Relaxed structures: FePt

In FePt, a fraction x of the Fe atoms was replaced by Ru. Every composition used one cell of 8 atoms with 4 of these sites, and the atoms and the lattice relaxed.

FePt (P4/mmm), spin-polarized, relaxed in BEEF-vdW (VASP):
{"group": "P4/mmm", "cell": {"a": 2.744, "c": 3.777}, "sites": [["Fe", "1a", 0, 0, 0], ["Pt", "1d", 0.5, 0.5, 0.5]]}

Fe3RuPt4 (I4/mmm), spin-polarized, not the ground state, unstable to distortion according to a learned potential, relaxed in r2SCAN (our DFT code):
{"group": "I4/mmm", "cell": {"a": 5.411, "c": 7.703}, "sites": [["Fe", "2b", 0, 0, 0.5], ["Fe", "4c", 0, 0.5, 0], ["Pt", "8f", 0.25, 0.25, 0.25], ["Ru", "2a", 0, 0, 0]]}

Fe3RuPt4 (I4/mmm), spin-polarized, not the ground state, unstable to distortion according to a learned potential, relaxed in HSE06 (our DFT code):
{"group": "I4/mmm", "cell": {"a": 5.45, "c": 7.698}, "sites": [["Fe", "2b", 0, 0, 0.5], ["Fe", "4c", 0, 0.5, 0], ["Pt", "8f", 0.25, 0.25, 0.25], ["Ru", "2a", 0, 0, 0]]}

FeRuPt2 (P4/mmm), spin-polarized, relaxed in PBEsol (our DFT code):
{"group": "P4/mmm", "cell": {"a": 3.773, "c": 3.884}, "sites": [["Fe", "1c", 0.5, 0.5, 0], ["Pt", "2e", 0, 0.5, 0.5], ["Ru", "1a", 0, 0, 0]]}

FeRuPt2 (P4/mmm), spin-polarized, relaxed in BEEF-vdW (VASP):
{"group": "P4/mmm", "cell": {"a": 3.84, "c": 3.964}, "sites": [["Fe", "1c", 0.5, 0.5, 0], ["Pt", "2e", 0, 0.5, 0.5], ["Ru", "1a", 0, 0, 0]]}

FeRuPt2 (P4/mmm), spin-polarized, relaxed in HSE06 (our DFT code) (doubtful):
{"group": "P4/mmm", "cell": {"a": 3.787, "c": 3.965}, "sites": [["Fe", "1c", 0.5, 0.5, 0], ["Pt", "2e", 0, 0.5, 0.5], ["Ru", "1a", 0, 0, 0]]}

FeRu3Pt4 (I4/mmm), spin-polarized, not the ground state, relaxed in r2SCAN (our DFT code) (doubtful):
{"group": "I4/mmm", "cell": {"a": 5.401, "c": 7.878}, "sites": [["Fe", "2b", 0, 0, 0.5], ["Pt", "8f", 0.25, 0.25, 0.25], ["Ru", "2a", 0, 0, 0], ["Ru", "4c", 0, 0.5, 0]]}

FeRu3Pt4 (I4/mmm), spin-polarized, not the ground state, relaxed in HSE06 (our DFT code) (doubtful):
{"group": "I4/mmm", "cell": {"a": 5.395, "c": 7.902}, "sites": [["Fe", "2b", 0, 0, 0.5], ["Pt", "8f", 0.25, 0.25, 0.25], ["Ru", "2a", 0, 0, 0], ["Ru", "4c", 0, 0.5, 0]]}

RuPt (P4/mmm), relaxed in BEEF-vdW (VASP):
{"group": "P4/mmm", "cell": {"a": 2.749, "c": 3.928}, "sites": [["Pt", "1d", 0.5, 0.5, 0.5], ["Ru", "1a", 0, 0, 0]]}
